Relaxed structures: HfTi3N4

Biaxial strain was applied to HfTi3N4 in the (001) plane. Positive strain is tensile. Indices refer to the conventional cell of the ordered crystal (Cmmm). On the cubic axes of the simpler crystal in which Ti and Hf aren't told apart, (001) is of the type {110}. The atoms and the rest of the lattice relaxed, so that the only stress is the imposed one.

HfTi3N4 (Cmmm), -1% biaxial strain in the (001) plane, relaxed in PBEsol (Quantum ESPRESSO):
{"group": "Cmmm", "cell": {"a": 5.994, "b": 8.494, "c": 3.06}, "sites": [["Hf", "2c", 0, 0.5, 0.5], ["N", "4g", 0.2421, 0, 0], ["N", "4j", 0, 0.2455, 0.5], ["Ti", "2d", 0, 0, 0.5], ["Ti", "4e", 0.25, 0.25, 0]]}

HfTi3N4 (Cmmm), +1% biaxial strain in the (001) plane, relaxed in PBEsol (Quantum ESPRESSO):
{"group": "Cmmm", "cell": {"a": 6.115, "b": 8.665, "c": 3.021}, "sites": [["Hf", "2c", 0, 0.5, 0.5], ["N", "4g", 0.242, 0, 0], ["N", "4j", 0, 0.2463, 0.5], ["Ti", "2d", 0, 0, 0.5], ["Ti", "4e", 0.25, 0.25, 0]]}

HfTi3N4 (Cmmm), +2% biaxial strain in the (001) plane, relaxed in PBEsol (Quantum ESPRESSO):
{"group": "Cmmm", "cell": {"a": 6.176, "b": 8.751, "c": 3.001}, "sites": [["Hf", "2c", 0, 0.5, 0.5], ["N", "4g", 0.242, 0, 0], ["N", "4j", 0, 0.2468, 0.5], ["Ti", "2d", 0, 0, 0.5], ["Ti", "4e", 0.25, 0.25, 0]]}

HfTi3N4 (Cmmm), +2% biaxial strain in the (001) plane, other dimensions held, relaxed in PBEsol (Quantum ESPRESSO):
{"group": "Cmmm", "cell": {"a": 6.176, "b": 8.751, "c": 3.04}, "sites": [["Hf", "2c", 0, 0.5, 0.5], ["N", "4g", 0.2426, 0, 0], ["N", "4j", 0, 0.2468, 0.5], ["Ti", "2d", 0, 0, 0.5], ["Ti", "4e", 0.25, 0.25, 0]]}
